Mg4SnSe5 (Immm)

This crystal was derived from Pb4SnTe5 (Immm; itself made from PbTe by substitution) by replacing Pb by Mg, then replacing Te by Se.

How was it computed?
r2SCAN: meta-GGA DFT (our DFT code), gave the structure
HSE06: hybrid DFT (our DFT code), relaxed for itself
PBEsol: plane-wave DFT (our DFT code), relaxed for itself

Computing times, on virtual CPUs of a shared AMD EPYC server
Method | k-points | One run
r2SCAN (our DFT code) | 6×6×6 | 84 s on 1 CPU
PBEsol (our DFT code) | 6×6×6 | 65 s on 1 CPU
MS1 (VASP) | 6×6×6 | not given
r2SCAN+rVV10 (VASP) | 6×6×6 | not given
HSE06 (our DFT code) | 4×4×4 | 72 s on 2 CPUs
Hartree-Fock (our DFT code) | 4×4×4 | 2 min on 2 CPUs
One run is the wall time to compute the 10-atom cell from scratch, at fixed geometry with those k-points, plus any analysis of its bands, orbitals and charges, which differs between methods. Semilocal runs correct the energies, forces and stresses of HSE06 (our DFT code) and Hartree-Fock (our DFT code) for a coarse k-mesh, and a single run's time leaves them out.

The HSE06 k-mesh is coarse, which can put its gap about 0.05 eV off.

What does the calculation predict?
Property | r2SCAN | HSE06 | PBEsol
Band gap (eV) | 0.79 | 0.90 | 0.36
Formation energy (eV/atom) | −1.201 | −1.155 | −1.059
Volume per atom (Å³) | 22.08 | 21.99 | 21.70
Bulk modulus (GPa) | n/a | n/a | 62
Harmonic-mean electron mass (m_e) | 0.316 | 0.298 | 0.301
Harmonic-mean hole mass (m_e) | 0.22 | 0.22 | 0.21

In r2SCAN the gap is indirect; the valence edge is mainly Se p and Sn s; the conduction edge is mainly Mg s. Hartree-Fock typically makes a semiconductor's gap 5.9 eV too wide. Hartree-Fock in our DFT code disagrees on the band gap, giving 5.90 eV.

What is known of its stability?
At 0 K, r2SCAN finds no imaginary vibration at the zone centre.

Where are the atoms?
The crystal is orthorhombic (Immm). Its primitive cell in extended XYZ format, in Å:
10
Lattice="-3.9262 0 0 0 5.6737 0 1.9631 -2.8369 -9.9135" pbc="T T T"
Sn -1.963 0 0
Se -1.963 2.837 -7.713
Se 0 0 -5.97
Se -1.963 2.837 -3.944
Se 0 0 -2.2
Se -1.963 2.837 0
Mg -1.963 0 -7.879
Mg 0 2.837 -5.853
Mg -1.963 0 -4.061
Mg 0 2.837 -2.034